Crystal record: Ti3Mo4 (I4/mmm)

This crystal was built from W3Mo4 (I4/mmm) by replacing W by Ti.

Structure relaxed by r2SCAN in a DFT program. Relaxed separately: the hybrid HSE06, PBEsol and the machine-learned potential MACE-MPA-0.

Computing times, on virtual CPUs of a shared AMD EPYC server
Method | k-points | One run
r2SCAN | 11×11×11 | 69 s on 1 CPU
PBEsol | 11×11×11 | 56 s on 1 CPU
r2SCAN+D3(BJ)-ATM+SOC | 11×11×11 | 1.9 min on 2 CPUs
HSEsol | 9×9×9 | 39 s on 12 CPUs
HSE06 | 9×9×9 | 37 s on 12 CPUs
MACE-MPA-0 | n/a | under 1 s on 1 CPU
One run is the wall time to compute the 7-atom cell from scratch, at fixed geometry with those k-points, plus any analysis of its bands, orbitals and charges, which differs between methods.

HSE06 tends to make a metal's bands too wide and its moments too large, so a GGA is often nearer to measurement. The density of states is a broadened average over interpolated bands, and can be 20% or more from the value at the Fermi level itself.

Formation energy (eV/atom): r2SCAN gives −0.113, HSE06 gives −0.084, PBEsol gives −0.122, MACE-MPA-0 gives −0.103
Volume per atom (Å³): r2SCAN gives 15.97, HSE06 gives 15.86, PBEsol gives 15.55, MACE-MPA-0 gives 16.13
Bulk modulus (GPa): r2SCAN gives 180, HSE06 gives 187, PBEsol gives 186, MACE-MPA-0 gives 183
Density of states at E_F (states/eV per atom): r2SCAN gives 0.99, HSE06 gives 0.74, PBEsol gives 1.07
Shear modulus (GPa): r2SCAN gives 80, HSE06 gives 88, PBEsol gives 79, MACE-MPA-0 gives 58
Debye temperature from elasticity (K): r2SCAN gives 422, HSE06 gives 441, PBEsol gives 418, MACE-MPA-0 gives 361

It has no band gap in r2SCAN, and the states at the Fermi level are mainly Ti d and Mo d. It has none in HSEsol or HSE06 either.

At 0 K, PBEsol finds no imaginary vibration at the zone centre.

The crystal is tetragonal (I4/mmm). Its primitive cell in fractional coordinates:
a, b, c = 3.141, 3.141, 11.545 Å; α, β, γ = 97.82°, 82.18°, 90°
Mo 0.139 0.861 0.7221
Mo 0.861 0.139 0.2779
Mo 0.4267 0.5733 0.1465
Mo 0.5733 0.4267 0.8535
Ti 0 0 0
Ti 0.2913 0.7087 0.4174
Ti 0.7087 0.2913 0.5826